Relaxed structures: GeSi5N8

In GeSi5N8, a fraction x of the Si atoms was replaced by Sn. Every composition used one cell of 14 atoms with 5 of these sites, and the atoms and the lattice relaxed.

GeSnSi4N8 (Pm), relaxed in PBEsol:
{"group": "Pm", "cell": {"a": 7.755, "b": 3.017, "c": 7.901, "beta": 118.41}, "sites": [["Ge", "1a", 0.8413, 0, 0.2311], ["N", "1a", 0.0233, 0, 0.6784], ["N", "1a", 0.3177, 0, 0.3737], ["N", "1a", 0.6601, 0, 0.9635], ["N", "1a", 0.6858, 0, 0.3484], ["N", "1b", 0.2711, 0.5, 0.9931], ["N", "1b", 0.3374, 0.5, 0.6766], ["N", "1b", 0.7061, 0.5, 0.6753], ["N", "1b", 0.9917, 0.5, 0.296], ["Si", "1a", 0.77, 0, 0.5959], ["Si", "1b", 0.1587, 0.5, 0.7494], ["Si", "1b", 0.2464, 0.5, 0.4293], ["Si", "1b", 0.5921, 0.5, 0.8243], ["Sn", "1a", 0.3983, 0, 0.1649]]}
